Relaxed structures: TiRuFeGe

In TiRuFeGe, one Ge atom in 8 was replaced by Si or Tl. All runs used one cell of 32 atoms, in which the atoms and the lattice relaxed.

TiRuFeGe (F-43m), relaxed in r2SCAN+rVV10+SOC:
{"group": "F-43m", "cell": {"a": 5.892}, "sites": [["Fe", "4d", 0.25, 0.25, 0.75], ["Ge", "4b", 0, 0, 0.5], ["Ru", "4c", 0.25, 0.25, 0.25], ["Ti", "4a", 0, 0, 0]]}

Si substituting for Ge in TiRuFeGe (F-43m), 1 in 8, relaxed in r2SCAN:
{"group": "F-43m", "cell": {"a": 11.793}, "sites": [["Fe", "16e", 0.1246, 0.1246, 0.1246], ["Fe", "16e", 0.1263, 0.1263, 0.6263], ["Ge", "4c", 0.25, 0.25, 0.25], ["Ge", "24f", 0, 0, 0.2498], ["Ru", "16e", 0.1248, 0.1248, 0.3752], ["Ru", "16e", 0.1264, 0.1264, 0.8736], ["Si", "4d", 0.25, 0.25, 0.75], ["Ti", "4a", 0, 0, 0], ["Ti", "4b", 0, 0, 0.5], ["Ti", "24g", 0.0005, 0.25, 0.75]]}

Si substituting for Ge in TiRuFeGe (F-43m), 1 in 8, relaxed in PBEsol:
{"group": "F-43m", "cell": {"a": 11.741}, "sites": [["Fe", "16e", 0.1246, 0.1246, 0.1246], ["Fe", "16e", 0.1262, 0.1262, 0.6262], ["Ge", "4c", 0.25, 0.25, 0.25], ["Ge", "24f", 0, 0, 0.2497], ["Ru", "16e", 0.1248, 0.1248, 0.3752], ["Ru", "16e", 0.1264, 0.1264, 0.8736], ["Si", "4d", 0.25, 0.25, 0.75], ["Ti", "4a", 0, 0, 0], ["Ti", "4b", 0, 0, 0.5], ["Ti", "24g", 0.0005, 0.25, 0.75]]}

Si substituting for Ge in TiRuFeGe (F-43m), 1 in 8, relaxed in r2SCAN+rVV10+SOC:
{"group": "F-43m", "cell": {"a": 11.763}, "sites": [["Fe", "16e", 0.1247, 0.1247, 0.1247], ["Fe", "16e", 0.1263, 0.1263, 0.6263], ["Ge", "4c", 0.25, 0.25, 0.25], ["Ge", "24f", 0, 0, 0.2498], ["Ru", "16e", 0.1248, 0.1248, 0.3752], ["Ru", "16e", 0.1264, 0.1264, 0.8736], ["Si", "4d", 0.25, 0.25, 0.75], ["Ti", "4a", 0, 0, 0], ["Ti", "4b", 0, 0, 0.5], ["Ti", "24g", 0.0005, 0.25, 0.75]]}

Si substituting for Ge in TiRuFeGe (F-43m), 1 in 8, relaxed in HSE06:
{"group": "F-43m", "cell": {"a": 11.76}, "sites": [["Fe", "16e", 0.1247, 0.1247, 0.1247], ["Fe", "16e", 0.1262, 0.1262, 0.6262], ["Ge", "4c", 0.25, 0.25, 0.25], ["Ge", "24f", 0, 0, 0.2499], ["Ru", "16e", 0.1248, 0.1248, 0.3752], ["Ru", "16e", 0.1263, 0.1263, 0.8737], ["Si", "4d", 0.25, 0.25, 0.75], ["Ti", "4a", 0, 0, 0], ["Ti", "4b", 0, 0, 0.5], ["Ti", "24g", 0.0005, 0.25, 0.75]]}

Tl substituting for Ge in TiRuFeGe (F-43m), 1 in 8, relaxed in r2SCAN:
{"group": "F-43m", "cell": {"a": 11.895}, "sites": [["Fe", "16e", 0.1209, 0.1209, 0.6209], ["Fe", "16e", 0.1262, 0.1262, 0.1262], ["Ge", "4c", 0.25, 0.25, 0.25], ["Ge", "24f", 0, 0, 0.2508], ["Ru", "16e", 0.1206, 0.1206, 0.8794], ["Ru", "16e", 0.1257, 0.1257, 0.3743], ["Ti", "4a", 0, 0, 0], ["Ti", "4b", 0, 0, 0.5], ["Ti", "24g", 0.0016, 0.25, 0.25], ["Tl", "4d", 0.25, 0.25, 0.75]]}

Tl substituting for Ge in TiRuFeGe (F-43m), 1 in 8, relaxed in PBEsol:
{"group": "F-43m", "cell": {"a": 11.84}, "sites": [["Fe", "16e", 0.1209, 0.1209, 0.6209], ["Fe", "16e", 0.1262, 0.1262, 0.1262], ["Ge", "4c", 0.25, 0.25, 0.25], ["Ge", "24f", 0, 0, 0.2509], ["Ru", "16e", 0.1206, 0.1206, 0.8794], ["Ru", "16e", 0.1257, 0.1257, 0.3743], ["Ti", "4a", 0, 0, 0], ["Ti", "4b", 0, 0, 0.5], ["Ti", "24g", 0.0014, 0.25, 0.25], ["Tl", "4d", 0.25, 0.25, 0.75]]}

Tl substituting for Ge in TiRuFeGe (F-43m), 1 in 8, relaxed in r2SCAN+rVV10+SOC:
{"group": "F-43m", "cell": {"a": 11.862}, "sites": [["Fe", "16e", 0.1211, 0.1211, 0.621], ["Fe", "16e", 0.1262, 0.1262, 0.1262], ["Ge", "4c", 0.25, 0.25, 0.25], ["Ge", "24f", 0, 0, 0.2508], ["Ru", "16e", 0.1207, 0.1207, 0.8793], ["Ru", "16e", 0.1257, 0.1257, 0.3743], ["Ti", "4a", 0, 0, 0], ["Ti", "4b", 0, 0, 0.5], ["Ti", "24g", 0.0014, 0.25, 0.25], ["Tl", "4d", 0.25, 0.25, 0.75]]}
